Orthorhombic ZrTa2Ti3Ge2Si from first principles

This crystal was modelled from Zr3Ti3Ge2Si (P-62m) by replacing 66.7% of the Zr by Nb in an ordered pattern, then replacing Nb by Ta.

VASP relaxed the cell in r2SCAN, with PBE PAW potentials (Si, Ti_sv, Ge_d, Zr_sv, Ta_pv), a 500 eV cutoff, Gaussian smearing of 0.1 eV. That geometry also served for r2SCAN-L (VASP). A copy was also relaxed with PBEsol (GPAW) and the machine-learned potential MACE-MPA-0.

Computing times, on virtual CPUs of a shared Intel Xeon server
Method | k-points | One run
r2SCAN (VASP) | 6×6×10 | not given
PBEsol (GPAW) | 6×6×10 | 2.6 min on 4 CPUs
r2SCAN-L (VASP) | 6×6×10 | not given
rSCAN (GPAW) | 6×6×10 | 3.3 min on 8 CPUs
MACE-MPA-0 | n/a | under 1 s on 1 CPU
One run is the wall time to compute the 9-atom cell from scratch, at fixed geometry with those k-points, plus any analysis of its bands, orbitals and charges, which differs between methods.

Optical values are for the mean permittivity over polarisations, from direct transitions, broadened by 0.1 eV or more, and lack excitons, local fields and phonons. They have a k-mesh of their own (8×8×14), which can leave them a few per cent off. Free electrons have Gaussian fillings of 0.2 eV here, and an assumed damping of 0.1 eV. In tests on known metals, the reflectance of orange or red light was typically 5 points off, but up to 30 in coloured ones such as copper and gold. In tests on known crystals, the index and extinction at 193 nm were typically 0.1 off, and at times 0.6. r2SCAN-L is an orbital-free form of r2SCAN, which takes the density's Laplacian in place of the kinetic energy density. The density of states is a broadened average over interpolated bands, and can be 20% or more from the value at the Fermi level itself.

Orthorhombic, Amm2 (No. 38), with a = 3.656 Å, b = 11.944 Å, c = 6.853 Å
Si 2a (0, 0, 0.006)
Ti 4e (1/2, 0.3767, 0.378), 2b (1/2, 0, 0.251)
Ge 4e (1/2, 0.1704, 0.498)
Ta 4d (0, 0.2023, 0.200)
Zr 2a (0, 0, 0.591)

Property | Method and value
Formation energy (eV/atom) | r2SCAN gives −0.681, PBEsol gives −0.685, MACE-MPA-0 gives −0.634
Volume per atom (Å³) | r2SCAN gives 16.62, PBEsol gives 16.29, MACE-MPA-0 gives 16.59
Reflectance at 589 nm (%) | r2SCAN gives 60.4, PBEsol gives 56.8, r2SCAN-L gives 60.6
Refractive index at 589 nm | r2SCAN gives 3.22, PBEsol gives 2.71, r2SCAN-L gives 2.83
Extinction coefficient at 193 nm | r2SCAN gives 2.06, PBEsol gives 2.22, r2SCAN-L gives 2.34
Bulk modulus (GPa) | MACE-MPA-0 gives 171
Density of states at E_F (states/eV per atom) | r2SCAN gives 0.31, PBEsol gives 0.36, r2SCAN-L gives 0.34

It has no band gap in r2SCAN, and the states at the Fermi level are mainly Ti d and Ta d.

At 0 K, MACE-MPA-0 finds no imaginary vibration in a supercell of 72 atoms.